Crystal record: Mg3CdHg2Se6 (C2/m)

This crystal was modelled from MgHgS2 (R-3m) by replacing 33.3% of the Hg by Cd in an ordered pattern, then replacing S by Se.

How was it computed?
We optimised the atoms and lattice with plane-wave PBEsol in our DFT code, keeping the symmetry. We then ran the hybrid HSE06 (VASP), HLE17 (VASP) and the hybrid DSH (our DFT code) on the result.

Computing times, on virtual CPUs of a shared AMD EPYC server
Method | k-points | One run
PBEsol (our DFT code) | 4×4×4 | 56 s on 1 CPU
HLE17 (VASP) | 4×4×4 | not given
DSH (our DFT code) | 2×2×2 | 81 s on 1 CPU
HSE06 (VASP) | 2×2×2 | not given
One run is the wall time to compute the 12-atom cell from scratch, at fixed geometry with those k-points, plus any analysis of its bands, orbitals and charges, which differs between methods. One run of DSH (our DFT code) leaves out the run for its permittivity.

Spin-orbit coupling is left out of the properties listed below, though the crystal holds Hg. HLE17 is the meta-GGA TPSS with its exchange raised by a quarter and its correlation halved, for band gaps. DSH is the doubly screened hybrid on PBE, with full exact exchange at short range, a share 1/ε∞ at long range, and a range that follows from the valence electrons' density. By the cell's electronic permittivity in r2SCAN, 1/ε∞ is 16.3%.

What does the calculation predict?
Property | Method and value
Band gap (eV) | PBEsol gives 0.85, HSE06 gives 1.80, HLE17 gives 1.33, DSH gives 2.15
Formation energy (eV/atom) | PBEsol gives −0.639
Volume per atom (Å³) | PBEsol gives 27.90
Harmonic-mean electron mass (m_e) | PBEsol gives 0.164, HLE17 gives 0.204
Highest TO phonon at Γ (cm⁻¹) | PBEsol gives 283

In PBEsol the gap is indirect; the valence edge is mainly Se p. PBEsol in the program VASP has no result, as its relaxation didn't settle in 14 steps. PBEsol in the program GPAW has no result, as its relaxation didn't settle in 14 steps.

What is known of its stability?
At 0 K, PBEsol finds almost no stiffness against one strain.

Where are the atoms?
data_Mg3CdHg2Se6
_symmetry_space_group_name_H-M 'C2/m'
_symmetry_Int_Tables_number 12
_cell_length_a 7.219
_cell_length_b 12.437
_cell_length_c 7.801
_cell_angle_alpha 90
_cell_angle_beta 107.09
_cell_angle_gamma 90
loop_
_atom_site_label
_atom_site_fract_x
_atom_site_fract_y
_atom_site_fract_z
Mg1 0 0.1647 0
Mg2 0 0.5 0
Se1 0.3887 0.1674 0.173
Se2 0.1131 0 0.8258
Cd1 0 0 0.5
Hg1 0 0.3325 0.5

Mg has 6 Se at 2.71 to 2.73 Å.